Triclinic K3ScH5F from first principles

K3ScH5F was built from K3ScF6 (C2/m) by replacing 83.3% of the F by H in an ordered pattern.

Method
Structure relaxed by HSE06 in our DFT code. Also run on that structure: G0W0@r2SCAN (VASP). Relaxed separately: r2SCAN (our DFT code).

Computing times, on virtual CPUs of a shared AMD EPYC server
Method | k-points | One run
HSE06 (our DFT code) | 5×5×5 | 1.7 min on 2 CPUs
r2SCAN (our DFT code) | 5×5×5 | 67 s on 1 CPU
r2SCAN+rVV10 (our DFT code) | 5×5×5 | 55 s on 1 CPU
DD-RSH-CAM (our DFT code) | 3×3×3 | 60 s on 1 CPU
G0W0@r2SCAN (VASP) | 3×3×3 | not given
evGW0@PBEsol (VASP) | 2×2×2 | not given
G0W0+BSE (VASP) | 4×4×4 | not given
One run is the wall time to compute the 10-atom cell from scratch, at fixed geometry with those k-points, plus any analysis of its bands, orbitals and charges, which differs between methods. One run of DD-RSH-CAM (our DFT code) leaves out the run for its permittivity. The time of a method with +BSE in its name includes its semilocal bands and screening, but not the run whose gap it borrows.

The G0W0@r2SCAN k-mesh misses a band edge, which was reached by a step of 0.09 eV along the r2SCAN bands.

Structure
Triclinic, P1 (No. 1), with a = 6.261 Å, b = 6.311 Å, c = 6.380 Å, α = 90.5°, β = 119.2°, γ = 119.2°
H (0.419, 0.696, 0.799), (0.580, 0.267, 0.196), (0.927, 0.220, 0.651), (0.098, 0.779, 0.347), (0.114, 0.354, 0.333)
F (0.874, 0.651, 0.662)
K (0.997, 0.003, 0.001), (0.512, 0.761, 0.275), (0.483, 0.266, 0.733)
Sc (0.996, 0.503, 0.503)

Sc has 1 F at 1.98 and 5 H at 1.99 to 2.01 Å.

Properties
Method | Band gap (eV) | Formation energy (eV/atom) | Volume per atom (Å³) | Harmonic-mean electron mass (m_e)
HSE06 | 4.42 | −0.859 | 18.16 | 0.970
G0W0@r2SCAN | 6.43 | n/a | n/a | n/a
r2SCAN | 3.51 | −0.905 | 17.90 | 1.146

In HSE06 the gap is indirect. The self-consistent evGW0@PBEsol in the program VASP gives a band gap of 6.72 eV. Excitons were added by the Bethe-Salpeter equation (G0W0+BSE, in VASP), on PBEsol bands moved rigidly to the gap of G0W0@r2SCAN. In tests, such excitons' binding energies lay up to 35% above those of published calculations. The ions are held still. In a polar crystal their screening weakens the real binding, at times severalfold if it is well under 1 eV. The equation's k-mesh and limited bands can put its refractive index 5% off, or 10% near the absorption edge. Too narrow a borrowed gap puts the excitons too low by as much, and an index too high. In G0W0+BSE, the lowest direct exciton's binding energy is 2.11 eV, the lowest bright exciton's energy is 4.58 eV and the mean refractive index at 589 nm is 1.67. The binding energy counts from the smallest direct gap, and that exciton is dark or weak.

Stability
At 0 K, PBEsol in our DFT code finds no imaginary vibration at the zone centre, though the machine-learned potential PET-MAD-S 1.6 finds it unstable, with imaginary vibration in a supercell of 80 atoms (down to 27i cm⁻¹).